ScRhS (F-43m)

ScRhS was modelled from ScRhTe (F-43m) by replacing Te by S.

Method
VASP relaxed the cell in r2SCAN, with PBE PAW potentials (S, Sc_sv, Rh_pv), a 450 eV cutoff, Gaussian smearing of 0.02 eV. A copy was also relaxed with the hybrid HSE06 (VASP) and PBEsol (Quantum ESPRESSO).

Computing times, on virtual CPUs of a shared Intel Xeon server
Method | k-points | One run
r2SCAN (VASP) | 9×9×9 | not given
r2SCAN (GPAW) | 9×9×9 | 58 s on 2 CPUs
PBEsol (Quantum ESPRESSO) | 9×9×9 | not given
SCAN+rVV10 (VASP) | 9×9×9 | not given
MS2 (GPAW) | 9×9×9 | 53 s on 2 CPUs
r2SCAN0 (VASP) | 4×4×4 | not given
HSE06 (VASP) | 4×4×4 | not given
RPA@r2SCAN (VASP) | n/a | not given
One run is the wall time to compute the 3-atom cell from scratch, at fixed geometry with those k-points, plus any analysis of its bands, orbitals and charges, which differs between methods. Semilocal runs correct the energies, forces and stresses of r2SCAN0 (VASP) and HSE06 (VASP) for a coarse k-mesh, and a single run's time leaves them out. The RPA's time for a cell covers about twenty starts of its program, on the primitive cell and several k-meshes, which count as one run.

The formation energy's elemental references include the S8 molecule. The HSE06 k-mesh is coarse, which can put its gap about 0.1 eV off.

Structure
data_ScRhS
_symmetry_space_group_name_H-M 'F-43m'
_symmetry_Int_Tables_number 216
_cell_length_a 5.905
_cell_length_b 5.905
_cell_length_c 5.905
_cell_angle_alpha 90
_cell_angle_beta 90
_cell_angle_gamma 90
loop_
_atom_site_label
_atom_site_fract_x
_atom_site_fract_y
_atom_site_fract_z
Sc1 0 0 0
Rh1 0.25 0.25 0.25
S1 0 0 0.5

Properties
Property | r2SCAN | HSE06 | PBEsol
Band gap (eV) | 0.00 | 0.35 | 0.00
Formation energy (eV/atom) | −1.148 | −1.242 | −1.079
Volume per atom (Å³) | 17.16 | 16.92 | 16.67
Bulk modulus (GPa) | n/a | n/a | 135
Harmonic-mean electron mass (m_e) | n/a | 0.114 | n/a
Harmonic-mean hole mass (m_e) | n/a | 0.19 | n/a

It has no band gap in r2SCAN. r2SCAN0 typically makes a semiconductor's gap 0.7 eV too wide. The hybrid r2SCAN0 in the program VASP disagrees on the band gap, giving 1.21 eV.

Stability
At 0 K, PBEsol finds no imaginary vibration at the zone centre, though the machine-learned potential MACE-MPA-0 finds it unstable against strain. The RPA's numerical error is about 5 meV per atom in a crystal with a clear gap and 15 in one without, or at times three times that, so it doesn't resolve smaller differences. In RPA@r2SCAN (VASP), at the r2SCAN geometry, this crystal's formation energy from the elements is −1.057 eV/atom.